Relaxed structures: W2MoCrC4

The Mo and W atoms of W2MoCrC4 were arranged in different patterns on the sites that they share. All patterns used one cell of 16 atoms with 6 of these sites, and the atoms and the lattice relaxed.

W2MoCrC4 (Pmm2), Pmm2 order with 44% unlike pairs, relaxed in r2SCAN (VASP):
{"group": "Pmm2", "cell": {"a": 2.881, "b": 5.568, "c": 4.964}, "sites": [["C", "2g", 0, 0.2588, 0.9952], ["C", "2h", 0.5, 0.254, 0.504], ["Cr", "1d", 0.5, 0.5, 0.8353], ["Mo", "1c", 0.5, 0, 0.8337], ["W", "1a", 0, 0, 0.3334], ["W", "1b", 0, 0.5, 0.3324]]}

W2MoCrC4 (Pmm2), Pmm2 order with 44% unlike pairs, relaxed in PBEsol (VASP):
{"group": "Pmm2", "cell": {"a": 2.862, "b": 5.548, "c": 4.93}, "sites": [["C", "2g", 0, 0.2593, 0.9938], ["C", "2h", 0.5, 0.2542, 0.5054], ["Cr", "1d", 0.5, 0.5, 0.8346], ["Mo", "1c", 0.5, 0, 0.834], ["W", "1a", 0, 0, 0.3335], ["W", "1b", 0, 0.5, 0.3328]]}

W2MoCrC4 (Pmm2), Pmm2 order with 44% unlike pairs, relaxed in WC (SIESTA):
{"group": "Pmm2", "cell": {"a": 2.869, "b": 5.56, "c": 4.943}, "sites": [["C", "2g", 0, 0.2592, 0.9941], ["C", "2h", 0.5, 0.2541, 0.5051], ["Cr", "1d", 0.5, 0.5, 0.8346], ["Mo", "1c", 0.5, 0, 0.8341], ["W", "1a", 0, 0, 0.3333], ["W", "1b", 0, 0.5, 0.3329]]}

W2MoCrC4 (Pmm2), Pmm2 order with 67% unlike pairs, relaxed in r2SCAN (VASP):
{"group": "Pmm2", "cell": {"a": 2.882, "b": 5.562, "c": 4.968}, "sites": [["C", "2g", 0, 0.2581, 0.9939], ["C", "2h", 0.5, 0.2551, 0.5055], ["Cr", "1d", 0.5, 0.5, 0.8355], ["Mo", "1a", 0, 0, 0.3353], ["W", "1b", 0, 0.5, 0.3313], ["W", "1c", 0.5, 0, 0.8324]]}

W2MoCrC4 (Pmm2), Pmm2 order with 67% unlike pairs, relaxed in PBEsol (VASP):
{"group": "Pmm2", "cell": {"a": 2.863, "b": 5.541, "c": 4.934}, "sites": [["C", "2g", 0, 0.259, 0.9932], ["C", "2h", 0.5, 0.2549, 0.5061], ["Cr", "1d", 0.5, 0.5, 0.835], ["Mo", "1a", 0, 0, 0.3353], ["W", "1b", 0, 0.5, 0.3318], ["W", "1c", 0.5, 0, 0.8329]]}

W2MoCrC4 (Pmm2), Pmm2 order with 67% unlike pairs, relaxed in WC (SIESTA):
{"group": "Pmm2", "cell": {"a": 2.87, "b": 5.553, "c": 4.946}, "sites": [["C", "2g", 0, 0.2588, 0.9932], ["C", "2h", 0.5, 0.255, 0.5061], ["Cr", "1d", 0.5, 0.5, 0.835], ["Mo", "1a", 0, 0, 0.3352], ["W", "1b", 0, 0.5, 0.3319], ["W", "1c", 0.5, 0, 0.8328]]}

W2MoCrC4 (Cm), relaxed in PBEsol (VASP):
{"group": "Cm", "cell": {"a": 5.725, "b": 11.089, "c": 5.703, "beta": 120.12}, "sites": [["C", "4b", 0.0025, 0.1274, 0.5059], ["C", "4b", 0.0033, 0.3728, 0.5056], ["C", "4b", 0.4964, 0.1296, 0.994], ["C", "4b", 0.497, 0.3705, 0.993], ["Cr", "4b", 0.1674, 0.2502, 0.8347], ["Mo", "2a", 0.167, 0.5, 0.8331], ["Mo", "2a", 0.1675, 0, 0.3341], ["W", "2a", 0.1664, 0, 0.8337], ["W", "2a", 0.1669, 0.5, 0.3347], ["W", "4b", 0.1662, 0.2496, 0.3323]]}

W2MoCrC4 (Cm), relaxed in WC (SIESTA):
{"group": "Cm", "cell": {"a": 5.738, "b": 11.112, "c": 5.717, "beta": 120.12}, "sites": [["C", "4b", 0.0028, 0.1295, 0.0069], ["C", "4b", 0.0036, 0.3705, 0.0058], ["C", "4b", 0.4967, 0.1272, 0.4946], ["C", "4b", 0.4977, 0.3727, 0.4941], ["Cr", "4b", 0.3326, 0.2498, 0.1653], ["Mo", "2a", 0.3325, 0.5, 0.6661], ["Mo", "2a", 0.3329, 0, 0.1669], ["W", "2a", 0.3332, 0, 0.6653], ["W", "2a", 0.3336, 0.5, 0.1662], ["W", "4b", 0.3338, 0.2504, 0.6677]]}

W2MoCrC4 (Pmm2), Pmm2 order with 22% unlike pairs, relaxed in r2SCAN (VASP):
{"group": "Pmm2", "cell": {"a": 2.881, "b": 5.559, "c": 4.973}, "sites": [["C", "2g", 0, 0.2594, 0.9942], ["C", "2h", 0.5, 0.2548, 0.5053], ["Cr", "1d", 0.5, 0.5, 0.834], ["Mo", "1b", 0, 0.5, 0.3328], ["W", "1a", 0, 0, 0.3341], ["W", "1c", 0.5, 0, 0.8335]]}

W2MoCrC4 (Pmm2), Pmm2 order with 22% unlike pairs, relaxed in PBEsol (VASP):
{"group": "Pmm2", "cell": {"a": 2.862, "b": 5.538, "c": 4.94}, "sites": [["C", "2g", 0, 0.2604, 0.9935], ["C", "2h", 0.5, 0.2554, 0.5059], ["Cr", "1d", 0.5, 0.5, 0.8336], ["Mo", "1b", 0, 0.5, 0.3332], ["W", "1a", 0, 0, 0.334], ["W", "1c", 0.5, 0, 0.8337]]}

W2MoCrC4 (Pmm2), Pmm2 order with 22% unlike pairs, relaxed in WC (SIESTA):
{"group": "Pmm2", "cell": {"a": 2.869, "b": 5.549, "c": 4.953}, "sites": [["C", "2g", 0, 0.26, 0.9935], ["C", "2h", 0.5, 0.2549, 0.506], ["Cr", "1d", 0.5, 0.5, 0.8335], ["Mo", "1b", 0, 0.5, 0.3333], ["W", "1a", 0, 0, 0.3339], ["W", "1c", 0.5, 0, 0.8338]]}
